Relaxed structures: PtCu3

Hydrostatic pressure was applied to PtCu3. The atoms and the lattice relaxed at each pressure.

PtCu3 (Pm-3m), relaxed in PW91 (SIESTA):
{"group": "Pm-3m", "cell": {"a": 3.72}, "sites": [["Cu", "3c", 0, 0.5, 0.5], ["Pt", "1a", 0, 0, 0]]}

PtCu3 (Pm-3m), at 3 GPa, relaxed in PBE (Quantum ESPRESSO):
{"group": "Pm-3m", "cell": {"a": 3.704}, "sites": [["Cu", "3c", 0, 0.5, 0.5], ["Pt", "1a", 0, 0, 0]]}

PtCu3 (Pm-3m), at 3 GPa, relaxed in PW91 (SIESTA):
{"group": "Pm-3m", "cell": {"a": 3.701}, "sites": [["Cu", "3c", 0, 0.5, 0.5], ["Pt", "1a", 0, 0, 0]]}

PtCu3 (Pm-3m), at 6 GPa, relaxed in PBEsol (our DFT code):
{"group": "Pm-3m", "cell": {"a": 3.633}, "sites": [["Cu", "3c", 0, 0.5, 0.5], ["Pt", "1a", 0, 0, 0]]}

PtCu3 (Pm-3m), at 6 GPa, relaxed in PBE (Quantum ESPRESSO):
{"group": "Pm-3m", "cell": {"a": 3.685}, "sites": [["Cu", "3c", 0, 0.5, 0.5], ["Pt", "1a", 0, 0, 0]]}

PtCu3 (Pm-3m), at 6 GPa, relaxed in PW91 (SIESTA):
{"group": "Pm-3m", "cell": {"a": 3.683}, "sites": [["Cu", "3c", 0, 0.5, 0.5], ["Pt", "1a", 0, 0, 0]]}

PtCu3 (Pm-3m), at 9 GPa, relaxed in PBEsol (our DFT code):
{"group": "Pm-3m", "cell": {"a": 3.618}, "sites": [["Cu", "3c", 0, 0.5, 0.5], ["Pt", "1a", 0, 0, 0]]}

PtCu3 (Pm-3m), at 9 GPa, relaxed in PBE (Quantum ESPRESSO):
{"group": "Pm-3m", "cell": {"a": 3.666}, "sites": [["Cu", "3c", 0, 0.5, 0.5], ["Pt", "1a", 0, 0, 0]]}

PtCu3 (Pm-3m), at 9 GPa, relaxed in PW91 (SIESTA):
{"group": "Pm-3m", "cell": {"a": 3.667}, "sites": [["Cu", "3c", 0, 0.5, 0.5], ["Pt", "1a", 0, 0, 0]]}

PtCu3 (Pm-3m), at 12 GPa, relaxed in PBEsol (our DFT code):
{"group": "Pm-3m", "cell": {"a": 3.603}, "sites": [["Cu", "3c", 0, 0.5, 0.5], ["Pt", "1a", 0, 0, 0]]}

PtCu3 (Pm-3m), at 12 GPa, relaxed in PBE (Quantum ESPRESSO):
{"group": "Pm-3m", "cell": {"a": 3.65}, "sites": [["Cu", "3c", 0, 0.5, 0.5], ["Pt", "1a", 0, 0, 0]]}

PtCu3 (Pm-3m), at 12 GPa, relaxed in r2SCAN (our DFT code):
{"group": "Pm-3m", "cell": {"a": 3.618}, "sites": [["Cu", "3c", 0, 0.5, 0.5], ["Pt", "1a", 0, 0, 0]]}

PtCu3 (Pm-3m), at 12 GPa, relaxed in PW91 (SIESTA):
{"group": "Pm-3m", "cell": {"a": 3.65}, "sites": [["Cu", "3c", 0, 0.5, 0.5], ["Pt", "1a", 0, 0, 0]]}
